Relaxed structures: GaAl2As3

Biaxial strain was applied to GaAl2As3 in the (0001) plane. Positive strain is tensile. Indices refer to the conventional cell of the ordered crystal (P3m1). On the cubic axes of the simpler crystal in which Al and Ga aren't told apart, (0001) is of the type {111}. The atoms and the rest of the lattice relaxed, so that the only stress is the imposed one.

GaAl2As3 (P3m1), relaxed in WC (SIESTA):
{"group": "P3m1", "cell": {"a": 4.038, "c": 9.884}, "sites": [["Al", "1b", "1/3", "2/3", 0.0004], ["Al", "1c", "2/3", "1/3", 0.6669], ["As", "1a", 0, 0, 0.0828], ["As", "1b", "1/3", "2/3", 0.75], ["As", "1c", "2/3", "1/3", 0.417], ["Ga", "1a", 0, 0, 0.3329]]}

GaAl2As3 (P3m1), -2.4% biaxial strain in the (0001) plane, relaxed in PBEsol (GPAW):
{"group": "P3m1", "cell": {"a": 3.926, "c": 9.974}, "sites": [["Al", "1b", "1/3", "2/3", 0.9985], ["Al", "1c", "2/3", "1/3", 0.665], ["As", "1a", 0, 0, 0.0847], ["As", "1b", "1/3", "2/3", 0.752], ["As", "1c", "2/3", "1/3", 0.4188], ["Ga", "1a", 0, 0, 0.3311]]}

GaAl2As3 (P3m1), -2.4% biaxial strain in the (0001) plane, relaxed in PBE (VASP):
{"group": "P3m1", "cell": {"a": 3.961, "c": 10.05}, "sites": [["Al", "1b", "1/3", "2/3", 0.9986], ["Al", "1c", "2/3", "1/3", 0.6653], ["As", "1a", 0, 0, 0.0843], ["As", "1b", "1/3", "2/3", 0.7517], ["As", "1c", "2/3", "1/3", 0.4188], ["Ga", "1a", 0, 0, 0.3313]]}

GaAl2As3 (P3m1), -2.4% biaxial strain in the (0001) plane, relaxed in r2SCAN (GPAW):
{"group": "P3m1", "cell": {"a": 3.922, "c": 9.955}, "sites": [["Al", "1b", "1/3", "2/3", 0.9988], ["Al", "1c", "2/3", "1/3", 0.665], ["As", "1a", 0, 0, 0.0847], ["As", "1b", "1/3", "2/3", 0.7519], ["As", "1c", "2/3", "1/3", 0.4185], ["Ga", "1a", 0, 0, 0.3311]]}

GaAl2As3 (P3m1), -1.2% biaxial strain in the (0001) plane, relaxed in PBEsol (GPAW):
{"group": "P3m1", "cell": {"a": 3.974, "c": 9.908}, "sites": [["Al", "1b", "1/3", "2/3", 0.9994], ["Al", "1c", "2/3", "1/3", 0.666], ["As", "1a", 0, 0, 0.0836], ["As", "1b", "1/3", "2/3", 0.7509], ["As", "1c", "2/3", "1/3", 0.418], ["Ga", "1a", 0, 0, 0.3321]]}

GaAl2As3 (P3m1), -1.2% biaxial strain in the (0001) plane, relaxed in PBE (VASP):
{"group": "P3m1", "cell": {"a": 4.01, "c": 9.991}, "sites": [["Al", "1b", "1/3", "2/3", 0.9994], ["Al", "1c", "2/3", "1/3", 0.6662], ["As", "1a", 0, 0, 0.0833], ["As", "1b", "1/3", "2/3", 0.7508], ["As", "1c", "2/3", "1/3", 0.4181], ["Ga", "1a", 0, 0, 0.3322]]}

GaAl2As3 (P3m1), -1.2% biaxial strain in the (0001) plane, relaxed in r2SCAN (GPAW):
{"group": "P3m1", "cell": {"a": 3.97, "c": 9.895}, "sites": [["Al", "1b", "1/3", "2/3", 0.9997], ["Al", "1c", "2/3", "1/3", 0.666], ["As", "1a", 0, 0, 0.0836], ["As", "1b", "1/3", "2/3", 0.7509], ["As", "1c", "2/3", "1/3", 0.4177], ["Ga", "1a", 0, 0, 0.332]]}

GaAl2As3 (P3m1), +1.2% biaxial strain in the (0001) plane, relaxed in PBEsol (GPAW):
{"group": "P3m1", "cell": {"a": 4.071, "c": 9.782}, "sites": [["Al", "1b", "1/3", "2/3", 0.0011], ["Al", "1c", "2/3", "1/3", 0.668], ["As", "1a", 0, 0, 0.0815], ["As", "1b", "1/3", "2/3", 0.749], ["As", "1c", "2/3", "1/3", 0.4165], ["Ga", "1a", 0, 0, 0.3339]]}

GaAl2As3 (P3m1), +1.2% biaxial strain in the (0001) plane, relaxed in PBE (VASP):
{"group": "P3m1", "cell": {"a": 4.107, "c": 9.88}, "sites": [["Al", "1b", "1/3", "2/3", 0.0008], ["Al", "1c", "2/3", "1/3", 0.668], ["As", "1a", 0, 0, 0.0814], ["As", "1b", "1/3", "2/3", 0.7491], ["As", "1c", "2/3", "1/3", 0.4168], ["Ga", "1a", 0, 0, 0.3338]]}

GaAl2As3 (P3m1), +1.2% biaxial strain in the (0001) plane, relaxed in r2SCAN (GPAW):
{"group": "P3m1", "cell": {"a": 4.067, "c": 9.782}, "sites": [["Al", "1b", "1/3", "2/3", 0.0012], ["Al", "1c", "2/3", "1/3", 0.6678], ["As", "1a", 0, 0, 0.0818], ["As", "1b", "1/3", "2/3", 0.7491], ["As", "1c", "2/3", "1/3", 0.4164], ["Ga", "1a", 0, 0, 0.3337]]}

GaAl2As3 (P3m1), +2.4% biaxial strain in the (0001) plane, relaxed in PBEsol (GPAW):
{"group": "P3m1", "cell": {"a": 4.119, "c": 9.724}, "sites": [["Al", "1b", "1/3", "2/3", 0.0019], ["Al", "1c", "2/3", "1/3", 0.6689], ["As", "1a", 0, 0, 0.0806], ["As", "1b", "1/3", "2/3", 0.7481], ["As", "1c", "2/3", "1/3", 0.4158], ["Ga", "1a", 0, 0, 0.3347]]}

GaAl2As3 (P3m1), +2.4% biaxial strain in the (0001) plane, relaxed in PBE (VASP):
{"group": "P3m1", "cell": {"a": 4.156, "c": 9.829}, "sites": [["Al", "1b", "1/3", "2/3", 0.0015], ["Al", "1c", "2/3", "1/3", 0.6688], ["As", "1a", 0, 0, 0.0806], ["As", "1b", "1/3", "2/3", 0.7483], ["As", "1c", "2/3", "1/3", 0.4163], ["Ga", "1a", 0, 0, 0.3345]]}

GaAl2As3 (P3m1), +2.4% biaxial strain in the (0001) plane, relaxed in r2SCAN (GPAW):
{"group": "P3m1", "cell": {"a": 4.115, "c": 9.729}, "sites": [["Al", "1b", "1/3", "2/3", 0.0019], ["Al", "1c", "2/3", "1/3", 0.6686], ["As", "1a", 0, 0, 0.0809], ["As", "1b", "1/3", "2/3", 0.7484], ["As", "1c", "2/3", "1/3", 0.4158], ["Ga", "1a", 0, 0, 0.3344]]}

GaAl2As3 (P3m1), +2.4% biaxial strain in the (0001) plane, relaxed in WC (SIESTA):
{"group": "P3m1", "cell": {"a": 4.135, "c": 9.768}, "sites": [["Al", "1b", "1/3", "2/3", 0.002], ["Al", "1c", "2/3", "1/3", 0.6688], ["As", "1a", 0, 0, 0.0808], ["As", "1b", "1/3", "2/3", 0.7482], ["As", "1c", "2/3", "1/3", 0.4157], ["Ga", "1a", 0, 0, 0.3345]]}

GaAl2As3 (P3m1), +2.4% biaxial strain in the (0001) plane, other dimensions held, relaxed in PBEsol (GPAW):
{"group": "P3m1", "cell": {"a": 4.119, "c": 9.844}, "sites": [["Al", "1b", "1/3", "2/3", 0.0013], ["Al", "1c", "2/3", "1/3", 0.6682], ["As", "1a", 0, 0, 0.0814], ["As", "1b", "1/3", "2/3", 0.7488], ["As", "1c", "2/3", "1/3", 0.4163], ["Ga", "1a", 0, 0, 0.3341]]}

GaAl2As3 (P3m1), +2.4% biaxial strain in the (0001) plane, other dimensions held, relaxed in PBE (VASP):
{"group": "P3m1", "cell": {"a": 4.156, "c": 9.934}, "sites": [["Al", "1b", "1/3", "2/3", 0.001], ["Al", "1c", "2/3", "1/3", 0.6683], ["As", "1a", 0, 0, 0.0811], ["As", "1b", "1/3", "2/3", 0.7489], ["As", "1c", "2/3", "1/3", 0.4168], ["Ga", "1a", 0, 0, 0.334]]}

GaAl2As3 (P3m1), +2.4% biaxial strain in the (0001) plane, other dimensions held, relaxed in r2SCAN (GPAW):
{"group": "P3m1", "cell": {"a": 4.115, "c": 9.837}, "sites": [["Al", "1b", "1/3", "2/3", 0.0014], ["Al", "1c", "2/3", "1/3", 0.668], ["As", "1a", 0, 0, 0.0815], ["As", "1b", "1/3", "2/3", 0.7489], ["As", "1c", "2/3", "1/3", 0.4163], ["Ga", "1a", 0, 0, 0.3338]]}
